Crystal record: TaNb3V2N6 (P3m1)

The starting structure is that of NbN (P-6m2), with 1/3 of the Nb replaced by V and 1/6 of the Nb replaced by Ta in one ordered arrangement.

Method
r2SCAN: meta-GGA DFT (VASP), gave the structure
PBE: plane-wave DFT (VASP), relaxed for itself
MACE-MPA-0: machine-learned potential, relaxed for itself

Computing times, on virtual CPUs of a shared server
Method | k-points | One run
r2SCAN (VASP) | 14×14×2 | not given
r2SCAN (GPAW) | 14×14×2 | 6.7 min on 8 CPUs
PBE (VASP) | 14×14×2 | not given
r2SCAN (Quantum ESPRESSO) | 14×14×2 | not given
MACE-MPA-0 | n/a | under 1 s on 1 CPU
One run is the wall time to compute the 12-atom cell from scratch, at fixed geometry with those k-points, plus any analysis of its bands, orbitals and charges, which differs between methods.

The density of states is a broadened average over interpolated bands, and can be 20% or more from the value at the Fermi level itself.

Structure
data_TaNb3V2N6
_symmetry_space_group_name_H-M 'P3m1'
_symmetry_Int_Tables_number 156
_cell_length_a 2.891
_cell_length_b 2.891
_cell_length_c 16.805
_cell_angle_alpha 90
_cell_angle_beta 90
_cell_angle_gamma 120
loop_
_atom_site_label
_atom_site_fract_x
_atom_site_fract_y
_atom_site_fract_z
N1 0 0 0.0118
N2 0 0 0.1666
N3 0 0 0.3214
N4 0 0 0.4947
N5 0 0 0.6663
N6 0 0 0.8392
V1 0.3333 0.6667 0.0894
V2 0.3333 0.6667 0.2438
Nb1 0.3333 0.6667 0.4075
Nb2 0.3333 0.6667 0.7532
Nb3 0.3333 0.6667 0.9258
Ta1 0.3333 0.6667 0.5804

Properties
Property | r2SCAN | PBE | MACE-MPA-0
Formation energy (eV/atom) | −1.321 | −1.123 | −1.004
Bulk modulus (GPa) | n/a | n/a | 331
Density of states within 0.4 eV of E_F (states/eV per atom) | 0.14 | 0.18 | n/a

Stability
At 0 K, MACE-MPA-0 finds no imaginary vibration in a supercell of 48 atoms.